Relaxed structures: SnSSe

Biaxial strain was applied to a sheet of SnSSe in its plane. Positive strain is tensile. Only the atoms relaxed in the strained cells.

A sheet of SnSSe, +1% biaxial strain in its plane, relaxed in PBEsol (GPAW):
3
Lattice="3.7571 0 0 -1.8786 3.2538 0 0 0 16.0738" pbc="T T F"
Se 1.879 1.085 6.519
Sn 0 0 8.112
S 0 2.169 9.553

A sheet of SnSSe, +2% biaxial strain in its plane, relaxed in PBEsol (GPAW):
3
Lattice="3.7943 0 0 -1.8972 3.286 0 0 0 16.0738" pbc="T T F"
Se 1.897 1.095 6.532
Sn 0 0 8.112
S 0 2.191 9.54

A sheet of SnSSe, +3% biaxial strain in its plane, relaxed in PBEsol (GPAW):
3
Lattice="3.8315 0 0 -1.9158 3.3182 0 0 0 16.0738" pbc="T T F"
Se 1.916 1.106 6.545
Sn 0 0 8.112
S 0 2.212 9.527
